Relaxed structures: InSn2Te3

In InSn2Te3, every Sn atom was replaced by Ge or Pt. Each began in the structure of InSn2Te3, and the atoms and the lattice relaxed within its symmetry.

InSn2Te3 (P-3m1), relaxed in PBEsol (our DFT code):
{"group": "P-3m1", "cell": {"a": 4.416, "c": 10.804}, "sites": [["In", "1a", 0, 0, 0], ["Sn", "2d", "1/3", "2/3", 0.331], ["Te", "1b", 0, 0, 0.5], ["Te", "2d", "1/3", "2/3", 0.8349]]}

InSn2Te3 (P-3m1), relaxed in mBEEF (VASP):
{"group": "P-3m1", "cell": {"a": 4.445, "c": 10.866}, "sites": [["In", "1a", 0, 0, 0], ["Sn", "2d", "1/3", "2/3", 0.3315], ["Te", "1b", 0, 0, 0.5], ["Te", "2d", "1/3", "2/3", 0.8335]]}

InSn2Te3 (P-3m1), relaxed in LDA (SIESTA):
{"group": "P-3m1", "cell": {"a": 4.398, "c": 10.765}, "sites": [["In", "1a", 0, 0, 0], ["Sn", "2d", "1/3", "2/3", 0.3306], ["Te", "1b", 0, 0, 0.5], ["Te", "2d", "1/3", "2/3", 0.8361]]}

InGe2Te3 (P-3m1), relaxed in r2SCAN (our DFT code):
{"group": "P-3m1", "cell": {"a": 4.273, "c": 10.503}, "sites": [["Ge", "2d", "1/3", "2/3", 0.3381], ["In", "1a", 0, 0, 0], ["Te", "1b", 0, 0, 0.5], ["Te", "2d", "1/3", "2/3", 0.8224]]}

InGe2Te3 (P-3m1), relaxed in LDA (SIESTA):
{"group": "P-3m1", "cell": {"a": 4.214, "c": 10.363}, "sites": [["Ge", "2d", "1/3", "2/3", 0.3379], ["In", "1a", 0, 0, 0], ["Te", "1b", 0, 0, 0.5], ["Te", "2d", "1/3", "2/3", 0.8225]]}

InPt2Te3 (P-3m1), relaxed in r2SCAN (our DFT code):
{"group": "P-3m1", "cell": {"a": 4.065, "c": 10.111}, "sites": [["In", "1a", 0, 0, 0], ["Pt", "2d", "1/3", "2/3", 0.3405], ["Te", "1b", 0, 0, 0.5], ["Te", "2d", "1/3", "2/3", 0.7929]]}

InPt2Te3 (P-3m1), relaxed in mBEEF (VASP):
{"group": "P-3m1", "cell": {"a": 4.019, "c": 10.043}, "sites": [["In", "1a", 0, 0, 0], ["Pt", "2d", "1/3", "2/3", 0.3407], ["Te", "1b", 0, 0, 0.5], ["Te", "2d", "1/3", "2/3", 0.7867]]}

InPt2Te3 (P-3m1), relaxed in LDA (SIESTA):
{"group": "P-3m1", "cell": {"a": 4.045, "c": 9.875}, "sites": [["In", "1a", 0, 0, 0], ["Pt", "2d", "1/3", "2/3", 0.3418], ["Te", "1b", 0, 0, 0.5], ["Te", "2d", "1/3", "2/3", 0.7931]]}

InGe2Te3 (P-3m1), held on the lattice of InSn2Te3, relaxed in PBEsol (our DFT code):
{"group": "P-3m1", "cell": {"a": 4.416, "c": 10.805}, "sites": [["Ge", "2d", "1/3", "2/3", 0.3381], ["In", "1a", 0, 0, 0], ["Te", "1b", 0, 0, 0.5], ["Te", "2d", "1/3", "2/3", 0.8181]]}

InGe2Te3 (P-3m1), held on the lattice of InSn2Te3, relaxed in r2SCAN (our DFT code):
{"group": "P-3m1", "cell": {"a": 4.467, "c": 10.949}, "sites": [["Ge", "2d", "1/3", "2/3", 0.3375], ["In", "1a", 0, 0, 0], ["Te", "1b", 0, 0, 0.5], ["Te", "2d", "1/3", "2/3", 0.8197]]}

InGe2Te3 (P-3m1), held on the lattice of InSn2Te3, relaxed in mBEEF (VASP):
{"group": "P-3m1", "cell": {"a": 4.447, "c": 10.856}, "sites": [["Ge", "2d", "1/3", "2/3", 0.3412], ["In", "1a", 0, 0, 0], ["Te", "1b", 0, 0, 0.5], ["Te", "2d", "1/3", "2/3", 0.8158]]}

InGe2Te3 (P-3m1), held on the lattice of InSn2Te3, relaxed in LDA (SIESTA):
{"group": "P-3m1", "cell": {"a": 4.397, "c": 10.766}, "sites": [["Ge", "2d", "1/3", "2/3", 0.3378], ["In", "1a", 0, 0, 0], ["Te", "1b", 0, 0, 0.5], ["Te", "2d", "1/3", "2/3", 0.8193]]}
